Monoclinic GaAlB2P4 from first principles

The starting structure is that of BP (F-43m), with 1/4 of the B replaced by Al and 1/4 of the B replaced by Ga in one ordered arrangement.

Our DFT code relaxed the cell in r2SCAN, with our DFT code's soft PAW datasets, plane waves to 500 eV, Gaussian smearing of 0.1 eV. That geometry also served for the hybrid HSE06 (VASP). A copy was also relaxed with PBEsol (our DFT code).

Computing times, on virtual CPUs of a shared AMD EPYC server
Method | k-points | One run
r2SCAN (our DFT code) | 6×10×6 | 79 s on 1 CPU
PBEsol (our DFT code) | 6×10×6 | 50 s on 1 CPU
r2SCAN+SOC (our DFT code) | 6×10×6 | 90 s on 2 CPUs
HSE06 (VASP) | 6×10×6 | not given
HSE12s (VASP) | 4×6×3 | not given
One run is the wall time to compute the 8-atom cell from scratch, at fixed geometry with those k-points, plus any analysis of its bands, orbitals and charges, which differs between methods. HSE06 (VASP) takes its exact exchange from every second k-point along each axis.

The HSE06 k-mesh misses a band edge, which was reached by a step of 0.13 eV along the r2SCAN bands. The formation energy's elemental references include orthorhombic P. The hardness isn't simulated, but is estimated as 0.151 times the shear modulus, by Teter's empirical rule. In tests on known covalent crystals, that was typically within 20% of the measured hardness, and at times 50% off. It leaves out the hardening of real samples by alloying, dopants and other defects.

Property | r2SCAN | HSE06 | PBEsol
Band gap (eV) | 0.77 | 1.24 | 0.31
Formation energy (eV/atom) | −0.264 | n/a | −0.185
Volume per atom (Å³) | 15.94 | n/a | 15.72
Bulk modulus (GPa) | n/a | n/a | 109
Vickers hardness estimate (GPa) | n/a | n/a | 11.4

In r2SCAN the gap is indirect; the valence edge is mainly P p. GAM in the program VASP disagrees on the formation energy, giving 0.070 eV/atom.

At 0 K, r2SCAN finds no imaginary vibration at the zone centre.

The crystal is monoclinic (Pm). Its primitive cell in fractional coordinates:
a, b, c = 6.108, 3.529, 6.255 Å; α, β, γ = 90°, 108.97°, 90°
B 0.5021 0 0.5058
B 0.0016 0.5 0.5062
Al 0.5019 0.5 0.004
P 0.1336 0 0.4012
P 0.6341 0.5 0.4022
P 0.612 0 0.8382
P 0.1137 0.5 0.839
Ga 0.0009 0 0.0035